Relaxed structures: CoNiGe2

Films of CoNiGe2 with (010) faces were cut to different thicknesses. Each has the bulk's composition, and bare surfaces. Indices refer to the conventional cell of the ordered crystal (Pmc21). The in-plane lattice was held at the bulk's, and all atoms relaxed.

The (010) surface of CoNiGe2 (Pmc21), 5.9 Å film, relaxed in r2SCAN (VASP):
8
Lattice="5.229 0 0 0 3.3867 0 0 0 18.1704" pbc="T T F"
Ni 2.775 0 6.844
Ge 4.239 1.693 7.171
Ge 0.925 0 8.158
Co 2.519 1.693 8.782
Co 5.133 1.693 9.389
Ge 3.539 0 10.012
Ge 1.625 1.693 10.999
Ni 0.16 0 11.326

The (010) surface of CoNiGe2 (Pmc21), 5.9 Å film, relaxed in PBEsol (Quantum ESPRESSO):
8
Lattice="5.2433 0 0 0 3.3623 0 0 0 18.1704" pbc="T T F"
Ni 2.781 0 6.866
Ge 4.264 1.681 7.178
Ge 0.925 0 8.178
Co 2.517 1.681 8.76
Co 5.139 1.681 9.41
Ge 3.547 0 9.992
Ge 1.642 1.681 10.992
Ni 0.159 0 11.305

The (010) surface of CoNiGe2 (Pmc21), 11.7 Å film, relaxed in r2SCAN (VASP):
16
Lattice="5.229 0 0 0 3.3867 0 0 0 24.0204" pbc="T T F"
Ni 2.809 0 6.795
Ge 4.275 1.693 7.136
Ge 0.991 0 8.165
Co 2.57 1.693 8.757
Co 5.15 1.693 9.356
Ge 3.574 0 10.031
Ge 1.572 1.693 10.981
Ni 5.203 0 11.68
Ni 2.589 0 12.341
Ge 4.187 1.693 13.039
Ge 0.959 0 13.989
Co 2.536 1.693 14.664
Co 5.184 1.693 15.263
Ge 3.606 0 15.855
Ge 1.661 1.693 16.885
Ni 0.194 0 17.225

The (010) surface of CoNiGe2 (Pmc21), 11.7 Å film, relaxed in PBEsol (Quantum ESPRESSO):
16
Lattice="5.2433 0 0 0 3.3623 0 0 0 24.0204" pbc="T T F"
Ni 2.813 0 6.845
Ge 4.3 1.681 7.174
Ge 0.988 0 8.211
Co 2.57 1.681 8.766
Co 5.156 1.681 9.406
Ge 3.579 0 10.043
Ge 1.586 1.681 10.999
Ni 5.225 0 11.666
Ni 2.603 0 12.355
Ge 4.208 1.681 13.021
Ge 0.957 0 13.977
Co 2.535 1.681 14.615
Co 5.192 1.681 15.254
Ge 3.609 0 15.81
Ge 1.678 1.681 16.846
Ni 0.191 0 17.175

The (010) surface of CoNiGe2 (Pmc21), 17.6 Å film, relaxed in r2SCAN (VASP):
24
Lattice="5.229 0 0 0 3.3867 0 0 0 29.8704" pbc="T T F"
Ni 2.822 0 6.772
Ge 4.292 1.693 7.107
Ge 1.009 0 8.149
Co 2.586 1.693 8.733
Co 5.164 1.693 9.329
Ge 3.587 0 10.01
Ge 1.583 1.693 10.958
Ni 5.218 0 11.653
Ni 2.6 0 12.313
Ge 4.201 1.693 13.015
Ge 0.983 0 13.987
Co 2.557 1.693 14.639
Co 5.171 1.693 15.231
Ge 3.598 0 15.883
Ge 1.586 1.693 16.855
Ni 5.215 0 17.558
Ni 2.603 0 18.218
Ge 4.198 1.693 18.912
Ge 0.973 0 19.86
Co 2.55 1.693 20.542
Co 5.201 1.693 21.138
Ge 3.624 0 21.721
Ge 1.677 1.693 22.763
Ni 0.208 0 23.098

The (010) surface of CoNiGe2 (Pmc21), 17.6 Å film, relaxed in PBEsol (Quantum ESPRESSO):
24
Lattice="5.2433 0 0 0 3.3623 0 0 0 29.8704" pbc="T T F"
Ni 2.827 0 6.852
Ge 4.314 1.681 7.178
Ge 1.005 0 8.22
Co 2.585 1.681 8.772
Co 5.169 1.681 9.407
Ge 3.592 0 10.053
Ge 1.596 1.681 11.006
Ni 5.24 0 11.671
Ni 2.615 0 12.355
Ge 4.222 1.681 13.028
Ge 0.981 0 14.003
Co 2.557 1.681 14.62
Co 5.179 1.681 15.251
Ge 3.602 0 15.867
Ge 1.6 1.681 16.842
Ni 5.236 0 17.515
Ni 2.618 0 18.199
Ge 4.218 1.681 18.865
Ge 0.971 0 19.818
Co 2.548 1.681 20.463
Co 5.207 1.681 21.098
Ge 3.627 0 21.65
Ge 1.692 1.681 22.692
Ni 0.205 0 23.019
